Relaxed structures: SrBi2O6

The amount of Nb in SrBi2O6 was varied, by putting it in place of one Bi atom in cells of 27 and 18 atoms. In each cell the atoms and the lattice relaxed.

SrBi2O6 (P-31m), relaxed in rVV10 (our DFT code):
{"group": "P-31m", "cell": {"a": 5.68, "c": 5.308}, "sites": [["Bi", "2d", "1/3", "2/3", 0.5], ["O", "6k", 0, 0.3695, 0.2757], ["Sr", "1a", 0, 0, 0]]}

Nb substituting for Bi in SrBi2O6 (P-31m), 16.7% Nb, relaxed in r2SCAN (VASP):
{"group": "R32", "cell": {"a": 9.619, "c": 16.038}, "sites": [["Bi", "6c", 0, 0, 0.1653], ["Bi", "9e", 0, 0.3299, 0.5], ["Nb", "3b", 0, 0, 0.5], ["O", "18f", 0.0793, 0.1976, 0.5706], ["O", "18f", 0.0842, 0.2107, 0.9071], ["O", "18f", 0.09, 0.2111, 0.238], ["Sr", "9d", 0, 0.6661, 0]]}

Nb substituting for Bi in SrBi2O6 (P-31m), 16.7% Nb, relaxed in PBEsol (GPAW):
{"group": "R32", "cell": {"a": 9.585, "c": 15.974}, "sites": [["Bi", "6c", 0, 0, 0.3347], ["Bi", "9d", 0, 0.3297, 0], ["Nb", "3a", 0, 0, 0], ["O", "18f", 0.0794, 0.1971, 0.071], ["O", "18f", 0.0842, 0.2108, 0.4077], ["O", "18f", 0.0904, 0.2114, 0.7386], ["Sr", "9e", 0, 0.6663, 0.5]]}

Nb substituting for Bi in SrBi2O6 (P-31m), 16.7% Nb, relaxed in rVV10 (our DFT code):
{"group": "R32", "cell": {"a": 9.77, "c": 15.877}, "sites": [["Bi", "6c", 0, 0, 0.1656], ["Bi", "9e", 0, 0.3291, 0.5], ["Nb", "3b", 0, 0, 0.5], ["O", "18f", 0.0805, 0.1966, 0.5723], ["O", "18f", 0.084, 0.2107, 0.9092], ["O", "18f", 0.091, 0.2119, 0.2404], ["Sr", "9d", 0, 0.6673, 0]]}

Nb substituting for Bi in SrBi2O6 (P-31m), 25% Nb, relaxed in r2SCAN (VASP):
{"group": "P312", "cell": {"a": 5.535, "c": 10.663}, "sites": [["Bi", "1d", "1/3", "2/3", 0.5], ["Bi", "1e", "2/3", "1/3", 0], ["Bi", "1f", "2/3", "1/3", 0.5], ["Nb", "1c", "1/3", "2/3", 0], ["O", "6l", 0.0147, 0.3883, 0.8948], ["O", "6l", 0.3686, 0.0001, 0.3899], ["Sr", "2g", 0, 0, 0.2455]]}

Nb substituting for Bi in SrBi2O6 (P-31m), 25% Nb, relaxed in PBEsol (GPAW):
{"group": "P312", "cell": {"a": 5.514, "c": 10.62}, "sites": [["Bi", "1d", "1/3", "2/3", 0.5], ["Bi", "1e", "2/3", "1/3", 0], ["Bi", "1f", "2/3", "1/3", 0.5], ["Nb", "1c", "1/3", "2/3", 0], ["O", "6l", 0.0158, 0.3885, 0.8943], ["O", "6l", 0.3683, 0.0001, 0.389], ["Sr", "2g", 0, 0, 0.2454]]}

Nb substituting for Bi in SrBi2O6 (P-31m), 25% Nb, relaxed in rVV10 (our DFT code):
{"group": "P312", "cell": {"a": 5.618, "c": 10.562}, "sites": [["Bi", "1d", "1/3", "2/3", 0.5], ["Bi", "1e", "2/3", "1/3", 0], ["Bi", "1f", "2/3", "1/3", 0.5], ["Nb", "1c", "1/3", "2/3", 0], ["O", "6l", 0.0173, 0.3882, 0.8924], ["O", "6l", 0.3678, 0.0001, 0.3865], ["Sr", "2g", 0, 0, 0.2451]]}

Nb substituting for Bi in SrBi2O6 (P-31m), 25% Nb, relaxed in r2SCAN+SOC (our DFT code):
{"group": "P312", "cell": {"a": 5.522, "c": 10.663}, "sites": [["Bi", "1d", "1/3", "2/3", 0.5], ["Bi", "1e", "2/3", "1/3", 0], ["Bi", "1f", "2/3", "1/3", 0.5], ["Nb", "1c", "1/3", "2/3", 0], ["O", "6l", 0.014, 0.3881, 0.8949], ["O", "6l", 0.369, 0.0001, 0.3901], ["Sr", "2g", 0, 0, 0.2457]]}
